Relaxed structures: CaTl2I4

In CaTl2I4, every I atom was replaced by Cl or Br. Each began in the structure of CaTl2I4, and the atoms and the lattice relaxed within its symmetry.

CaTl2Cl4 (C2/m), relaxed in r2SCAN:
{"group": "C2/m", "cell": {"a": 13.237, "b": 4.085, "c": 8.698, "beta": 116.54}, "sites": [["Ca", "2a", 0, 0, 0], ["Cl", "4i", 0.0448, 0, 0.3354], ["Cl", "4i", 0.1526, 0.5, 0.0574], ["Tl", "4i", 0.145, 0.5, 0.6793]]}
